Relaxed structures: LiAgAl2Sn2Se8

In LiAgAl2Sn2Se8, every Al atom was replaced by Ga or In. Each began in the structure of LiAgAl2Sn2Se8, and the atoms and the lattice relaxed within its symmetry.

LiAgAl2Sn2Se8 (Imm2), relaxed in HSE06 (VASP):
{"group": "Imm2", "cell": {"a": 7.633, "b": 7.897, "c": 10.933}, "sites": [["Ag", "2a", 0, 0, 0.3573], ["Al", "4c", 0.2472, 0, 0.7511], ["Li", "2b", 0, 0.5, 0.6381], ["Se", "4c", 0.241, 0.5, 0.0143], ["Se", "4c", 0.2435, 0, 0.9881], ["Se", "4d", 0, 0.2223, 0.7551], ["Se", "4d", 0, 0.2833, 0.2437], ["Sn", "4d", 0, 0.2499, 0]]}

LiAgGa2Sn2Se8 (Imm2), relaxed in PBEsol (VASP):
{"group": "Imm2", "cell": {"a": 7.651, "b": 7.863, "c": 10.994}, "sites": [["Ag", "2b", 0, 0.5, 0.3587], ["Ga", "4c", 0.2461, 0.5, 0.7517], ["Li", "2a", 0, 0, 0.6377], ["Se", "4c", 0.2438, 0, 0.0115], ["Se", "4c", 0.2457, 0.5, 0.9902], ["Se", "4d", 0, 0.221, 0.244], ["Se", "4d", 0, 0.2745, 0.7548], ["Sn", "4d", 0, 0.2505, 0.9995]]}

LiAgGa2Sn2Se8 (Imm2), relaxed in r2SCAN (VASP):
{"group": "Imm2", "cell": {"a": 7.695, "b": 7.91, "c": 11.061}, "sites": [["Ag", "2b", 0, 0.5, 0.3577], ["Ga", "4c", 0.2466, 0.5, 0.7513], ["Li", "2a", 0, 0, 0.6376], ["Se", "4c", 0.242, 0, 0.0115], ["Se", "4c", 0.2438, 0.5, 0.9907], ["Se", "4d", 0, 0.2202, 0.243], ["Se", "4d", 0, 0.2746, 0.7561], ["Sn", "4d", 0, 0.2504, 0.9998]]}

LiAgIn2Sn2Se8 (Imm2), relaxed in PBEsol (VASP):
{"group": "Imm2", "cell": {"a": 7.946, "b": 7.948, "c": 11.214}, "sites": [["Ag", "2a", 0, 0, 0.8841], ["In", "4d", 0, 0.2468, 0.4992], ["Li", "2b", 0, 0.5, 0.1173], ["Se", "4c", 0.2327, 0.5, 0.5104], ["Se", "4c", 0.2381, 0, 0.4904], ["Se", "4d", 0, 0.2368, 0.2526], ["Se", "4d", 0, 0.2627, 0.7462], ["Sn", "4c", 0.2494, 0, 0.2506]]}

LiAgIn2Sn2Se8 (Imm2), relaxed in r2SCAN (VASP):
{"group": "Imm2", "cell": {"a": 7.991, "b": 7.999, "c": 11.295}, "sites": [["Ag", "2a", 0, 0, 0.8838], ["In", "4d", 0, 0.2474, 0.4993], ["Li", "2b", 0, 0.5, 0.1166], ["Se", "4c", 0.2322, 0.5, 0.5119], ["Se", "4c", 0.2377, 0, 0.4894], ["Se", "4d", 0, 0.2358, 0.2528], ["Se", "4d", 0, 0.2648, 0.7458], ["Sn", "4c", 0.2494, 0, 0.2506]]}

LiAgGa2Sn2Se8 (Imm2), held on the lattice of LiAgAl2Sn2Se8, relaxed in HSE06 (VASP):
{"group": "Imm2", "cell": {"a": 7.633, "b": 7.895, "c": 10.934}, "sites": [["Ag", "2a", 0, 0, 0.3565], ["Ga", "4c", 0.2472, 0, 0.751], ["Li", "2b", 0, 0.5, 0.6384], ["Se", "4c", 0.2405, 0.5, 0.0112], ["Se", "4c", 0.2429, 0, 0.9915], ["Se", "4d", 0, 0.2248, 0.7561], ["Se", "4d", 0, 0.2809, 0.2427], ["Sn", "4d", 0, 0.2498, 0]]}

LiAgGa2Sn2Se8 (Imm2), held on the lattice of LiAgAl2Sn2Se8, relaxed in PBEsol (VASP):
{"group": "Imm2", "cell": {"a": 7.603, "b": 7.871, "c": 10.887}, "sites": [["Ag", "2a", 0, 0, 0.3571], ["Ga", "4c", 0.2461, 0, 0.7517], ["Li", "2b", 0, 0.5, 0.6392], ["Se", "4c", 0.2438, 0.5, 0.0109], ["Se", "4c", 0.2464, 0, 0.9913], ["Se", "4d", 0, 0.2253, 0.7535], ["Se", "4d", 0, 0.2795, 0.245], ["Sn", "4d", 0, 0.2494, 0.9995]]}

LiAgGa2Sn2Se8 (Imm2), held on the lattice of LiAgAl2Sn2Se8, relaxed in r2SCAN (VASP):
{"group": "Imm2", "cell": {"a": 7.646, "b": 7.911, "c": 10.947}, "sites": [["Ag", "2a", 0, 0, 0.356], ["Ga", "4c", 0.2466, 0, 0.7517], ["Li", "2b", 0, 0.5, 0.6385], ["Se", "4c", 0.2423, 0.5, 0.011], ["Se", "4c", 0.2444, 0, 0.9918], ["Se", "4d", 0, 0.2254, 0.7548], ["Se", "4d", 0, 0.2803, 0.2439], ["Sn", "4d", 0, 0.2498, 0.9997]]}
